Relaxed structures: ZrSSe

Sheets with different numbers of (0001) layers were taken from layered ZrSSe, stacked as in the bulk. Each sheet stands free in vacuum, and its atoms and in-plane lattice relaxed.

ZrSSe (P63mc), relaxed in PBE+D3(BJ) (GPAW):
{"group": "P6_3mc", "cell": {"a": 3.599, "c": 12.193}, "sites": [["S", "2b", "1/3", "2/3", 0.8793], ["Se", "2b", "1/3", "2/3", 0.6138], ["Zr", "2b", "1/3", "2/3", 0.257]]}

A sheet of ZrSSe (P63mc), 1 layer, relaxed in PBE+D3(BJ) (GPAW):
3
Lattice="3.5968 0 0 -1.7984 3.115 0 0 0 16.2427" pbc="T T F"
Se 1.798 1.038 6.492
Zr 0 2.077 8.247
S 1.798 1.038 9.753

A sheet of ZrSSe (P63mc), 2 layers, relaxed in PBE+D3(BJ) (GPAW):
6
Lattice="3.5952 0 0 -1.7976 3.1135 0 0 0 22.3624" pbc="T T F"
Se 1.798 1.038 6.446
Zr 0 2.076 8.2
S 1.798 1.038 9.702
Se 0 2.076 12.662
Zr 1.798 1.038 14.413
S 0 2.076 15.919

A sheet of ZrSSe (P63mc), 4 layers, relaxed in PBE+D3(BJ) (GPAW):
12
Lattice="3.5951 0 0 -1.7975 3.1134 0 0 0 34.6018" pbc="T T F"
Se 1.798 1.038 6.388
Zr 0 2.076 8.141
S 1.798 1.038 9.643
Se 0 2.076 12.588
Zr 1.798 1.038 14.337
S 0 2.076 15.836
Se 1.798 1.038 18.77
Zr 0 2.076 20.521
S 1.798 1.038 22.018
Se 0 2.076 24.958
Zr 1.798 1.038 26.709
S 0 2.076 28.214
